Crystal record: Dy2Ni21B6 (Fm-3m)

The starting structure is that of Nb2Ni21B6 (Fm-3m), with Nb replaced by Dy.

Method
VASP relaxed the atoms and the lattice in PBE, with PBE PAW potentials (B, Ni_pv, Dy_3), a 520 eV cutoff, Gaussian smearing of 0.1 eV and 4×4×4 k-points along the computed cell's own vectors. The spins are collinear and spin–orbit coupling is left out, so no moment has an orbital part. An atom's moment is the part within a sphere round it, so the atoms' moments needn't add up to the cell's.

Computing times, on virtual CPUs of a shared server
Method | k-points | Work | Runs | Total CPU time
PBE (VASP) | 4×4×4 | 1 cell of 29 atoms, relaxed | 2 | 72 min
A total includes any relaxation, mostly from another method's geometry, and further runs for band edges, spin states, other properties or references, whose cells and meshes can differ.

The 4f electrons of Dy are frozen in the core, as in Dy³⁺, so no computed moment includes theirs. By Hund's rules the free ion has 10 μB, from spin and orbit together, and a crystal's field can lower that. The PBE formation energy is against the pure elements, each relaxed by the same method, and has no fitted corrections. In a test on known compounds, such values lay typically 0.05 eV per atom from measured enthalpies, and over 0.18 in one case of ten. It doesn't show whether the crystal is stable against other compounds.

Structure
The crystal is cubic, Fm-3m (No. 225), with a = 10.654 Å. These and the sites are of the conventional cell, and the computed one has 29 atoms.

Element | Site | Position | Spin moment in PBE, without the 4f electrons of Dy (μB)
B | 24e | 0, 0, 0.2703 | 0.00
Ni | 48h | 0, 0.1683, 0.1683 | 0.00
Ni | 32f | 0.1122, 0.1122, 0.3878 | 0.00
Ni | 4a | 0, 0, 0 | 0.00
Dy | 8c | 1/4, 1/4, 1/4 | 0.00

Results
Net spin moment of the 29-atom cell, without the 4f electrons of Dy: PBE gives 0.00 μB
Formation energy: PBE gives −0.339 eV/atom
Volume: PBE gives 10.42 Å³ per atom

In PBE the state given has no atom with a moment of 0.1 μB or more, and no gap or one of under 0.1 eV. Its spins started with sizes of 1.5 μB on Ni. The crystal was relaxed from a start with parallel spins. No antiparallel start was tried, and one might keep its moments. The relaxation kept the symmetry of the atoms and their starting spins. Any distortions of under 0.02 Å were then averaged out.